Relaxed structures: NiZnAs

In NiZnAs, one Zn atom in 8 was replaced by Mg, Al or In. All runs used one cell of 24 atoms, in which the atoms and the lattice relaxed.

NiZnAs (F-43m), relaxed in r2SCAN+rVV10:
{"group": "F-43m", "cell": {"a": 5.591}, "sites": [["As", "4c", 0.25, 0.25, 0.25], ["Ni", "4a", 0, 0, 0], ["Zn", "4d", 0.25, 0.25, 0.75]]}

NiZnAs (F-43m), relaxed in HSE03:
{"group": "F-43m", "cell": {"a": 5.624}, "sites": [["As", "4c", 0.25, 0.25, 0.25], ["Ni", "4a", 0, 0, 0], ["Zn", "4d", 0.25, 0.25, 0.75]]}

Mg substituting for Zn in NiZnAs (F-43m), 1 in 8, relaxed in r2SCAN:
{"group": "F-43m", "cell": {"a": 11.254}, "sites": [["As", "4a", 0, 0, 0], ["As", "4b", 0, 0, 0.5], ["As", "24g", 0.0002, 0.25, 0.75], ["Mg", "4d", 0.25, 0.25, 0.75], ["Ni", "16e", 0.1219, 0.1219, 0.6219], ["Ni", "16e", 0.1254, 0.1254, 0.1254], ["Zn", "4c", 0.25, 0.25, 0.25], ["Zn", "24f", 0, 0, 0.2487]]}

Mg substituting for Zn in NiZnAs (F-43m), 1 in 8, relaxed in PBEsol:
{"group": "F-43m", "cell": {"a": 11.226}, "sites": [["As", "4a", 0, 0, 0], ["As", "4b", 0, 0, 0.5], ["As", "24g", 0.0001, 0.25, 0.25], ["Mg", "4d", 0.25, 0.25, 0.75], ["Ni", "16e", 0.1221, 0.1221, 0.6221], ["Ni", "16e", 0.1255, 0.1255, 0.1255], ["Zn", "4c", 0.25, 0.25, 0.25], ["Zn", "24f", 0, 0, 0.2486]]}

Mg substituting for Zn in NiZnAs (F-43m), 1 in 8, relaxed in r2SCAN+rVV10:
{"group": "F-43m", "cell": {"a": 11.213}, "sites": [["As", "4a", 0, 0, 0], ["As", "4b", 0, 0, 0.5], ["As", "24g", 0.0002, 0.25, 0.75], ["Mg", "4d", 0.25, 0.25, 0.75], ["Ni", "16e", 0.122, 0.122, 0.622], ["Ni", "16e", 0.1254, 0.1254, 0.1254], ["Zn", "4c", 0.25, 0.25, 0.25], ["Zn", "24f", 0, 0, 0.2487]]}

Mg substituting for Zn in NiZnAs (F-43m), 1 in 8, relaxed in HSE06:
{"group": "F-43m", "cell": {"a": 11.26}, "sites": [["As", "4a", 0, 0, 0], ["As", "4b", 0, 0, 0.5], ["As", "24g", 0.0001, 0.25, 0.25], ["Mg", "4d", 0.25, 0.25, 0.75], ["Ni", "16e", 0.1226, 0.1226, 0.6226], ["Ni", "16e", 0.1254, 0.1254, 0.1254], ["Zn", "4c", 0.25, 0.25, 0.25], ["Zn", "24f", 0, 0, 0.2491]]}

Mg substituting for Zn in NiZnAs (F-43m), 1 in 8, relaxed in HSE03:
{"group": "F-43m", "cell": {"a": 11.276}, "sites": [["As", "4a", 0, 0, 0], ["As", "4b", 0, 0, 0.5], ["As", "24g", 0.0001, 0.25, 0.25], ["Mg", "4d", 0.25, 0.25, 0.75], ["Ni", "16e", 0.1226, 0.1226, 0.6226], ["Ni", "16e", 0.1254, 0.1254, 0.1254], ["Zn", "4c", 0.25, 0.25, 0.25], ["Zn", "24f", 0, 0, 0.2491]]}

Al substituting for Zn in NiZnAs (F-43m), 1 in 8, relaxed in r2SCAN:
{"group": "F-43m", "cell": {"a": 11.23}, "sites": [["Al", "4d", 0.25, 0.25, 0.75], ["As", "4a", 0, 0, 0], ["As", "4b", 0, 0, 0.5], ["As", "24g", 0.0003, 0.25, 0.25], ["Ni", "16e", 0.1248, 0.1248, 0.1248], ["Ni", "16e", 0.1269, 0.1269, 0.6269], ["Zn", "4c", 0.25, 0.25, 0.25], ["Zn", "24f", 0, 0, 0.2508]]}

Al substituting for Zn in NiZnAs (F-43m), 1 in 8, relaxed in PBEsol:
{"group": "F-43m", "cell": {"a": 11.194}, "sites": [["Al", "4d", 0.25, 0.25, 0.75], ["As", "4a", 0, 0, 0], ["As", "4b", 0, 0, 0.5], ["As", "24g", 0.0006, 0.25, 0.25], ["Ni", "16e", 0.1248, 0.1248, 0.1248], ["Ni", "16e", 0.1266, 0.1266, 0.6266], ["Zn", "4c", 0.25, 0.25, 0.25], ["Zn", "24f", 0, 0, 0.2507]]}

Al substituting for Zn in NiZnAs (F-43m), 1 in 8, relaxed in r2SCAN+rVV10:
{"group": "F-43m", "cell": {"a": 11.187}, "sites": [["Al", "4d", 0.25, 0.25, 0.75], ["As", "4a", 0, 0, 0], ["As", "4b", 0, 0, 0.5], ["As", "24g", 0.0003, 0.25, 0.25], ["Ni", "16e", 0.1248, 0.1248, 0.1248], ["Ni", "16e", 0.1268, 0.1268, 0.6268], ["Zn", "4c", 0.25, 0.25, 0.25], ["Zn", "24f", 0, 0, 0.2508]]}

Al substituting for Zn in NiZnAs (F-43m), 1 in 8, relaxed in HSE06:
{"group": "F-43m", "cell": {"a": 11.226}, "sites": [["Al", "4d", 0.25, 0.25, 0.75], ["As", "4a", 0, 0, 0], ["As", "4b", 0, 0, 0.5], ["As", "24g", 0.0003, 0.25, 0.25], ["Ni", "16e", 0.1248, 0.1248, 0.1248], ["Ni", "16e", 0.1276, 0.1276, 0.6276], ["Zn", "4c", 0.25, 0.25, 0.25], ["Zn", "24f", 0, 0, 0.2511]]}

Al substituting for Zn in NiZnAs (F-43m), 1 in 8, relaxed in HSE03:
{"group": "F-43m", "cell": {"a": 11.243}, "sites": [["Al", "4d", 0.25, 0.25, 0.75], ["As", "4a", 0, 0, 0], ["As", "4b", 0, 0, 0.5], ["As", "24g", 0.0003, 0.25, 0.25], ["Ni", "16e", 0.1248, 0.1248, 0.1248], ["Ni", "16e", 0.1276, 0.1276, 0.6276], ["Zn", "4c", 0.25, 0.25, 0.25], ["Zn", "24f", 0, 0, 0.2511]]}

In substituting for Zn in NiZnAs (F-43m), 1 in 8, relaxed in r2SCAN:
{"group": "F-43m", "cell": {"a": 11.328}, "sites": [["As", "4a", 0, 0, 0], ["As", "4b", 0, 0, 0.5], ["As", "24g", 0.0052, 0.25, 0.25], ["In", "4d", 0.25, 0.25, 0.75], ["Ni", "16e", 0.1213, 0.1213, 0.6213], ["Ni", "16e", 0.1243, 0.1243, 0.1243], ["Zn", "4c", 0.25, 0.25, 0.25], ["Zn", "24f", 0, 0, 0.2491]]}

In substituting for Zn in NiZnAs (F-43m), 1 in 8, relaxed in PBEsol:
{"group": "F-43m", "cell": {"a": 11.283}, "sites": [["As", "4a", 0, 0, 0], ["As", "4b", 0, 0, 0.5], ["As", "24g", 0.0053, 0.25, 0.25], ["In", "4d", 0.25, 0.25, 0.75], ["Ni", "16e", 0.1214, 0.1214, 0.6214], ["Ni", "16e", 0.1243, 0.1243, 0.1243], ["Zn", "4c", 0.25, 0.25, 0.25], ["Zn", "24f", 0, 0, 0.2491]]}

In substituting for Zn in NiZnAs (F-43m), 1 in 8, relaxed in r2SCAN+rVV10:
{"group": "F-43m", "cell": {"a": 11.285}, "sites": [["As", "4a", 0, 0, 0], ["As", "4b", 0, 0, 0.5], ["As", "24g", 0.0051, 0.25, 0.25], ["In", "4d", 0.25, 0.25, 0.75], ["Ni", "16e", 0.1214, 0.1214, 0.6214], ["Ni", "16e", 0.1243, 0.1243, 0.1243], ["Zn", "4c", 0.25, 0.25, 0.25], ["Zn", "24f", 0, 0, 0.2491]]}

In substituting for Zn in NiZnAs (F-43m), 1 in 8, relaxed in HSE06:
{"group": "F-43m", "cell": {"a": 11.334}, "sites": [["As", "4a", 0, 0, 0], ["As", "4b", 0, 0, 0.5], ["As", "24g", 0.005, 0.25, 0.25], ["In", "4d", 0.25, 0.25, 0.75], ["Ni", "16e", 0.1217, 0.1217, 0.6217], ["Ni", "16e", 0.1244, 0.1244, 0.1244], ["Zn", "4c", 0.25, 0.25, 0.25], ["Zn", "24f", 0, 0, 0.2491]]}

In substituting for Zn in NiZnAs (F-43m), 1 in 8, relaxed in HSE03:
{"group": "F-43m", "cell": {"a": 11.35}, "sites": [["As", "4a", 0, 0, 0], ["As", "4b", 0, 0, 0.5], ["As", "24g", 0.005, 0.25, 0.25], ["In", "4d", 0.25, 0.25, 0.75], ["Ni", "16e", 0.1216, 0.1216, 0.6216], ["Ni", "16e", 0.1244, 0.1244, 0.1244], ["Zn", "4c", 0.25, 0.25, 0.25], ["Zn", "24f", 0, 0, 0.2491]]}
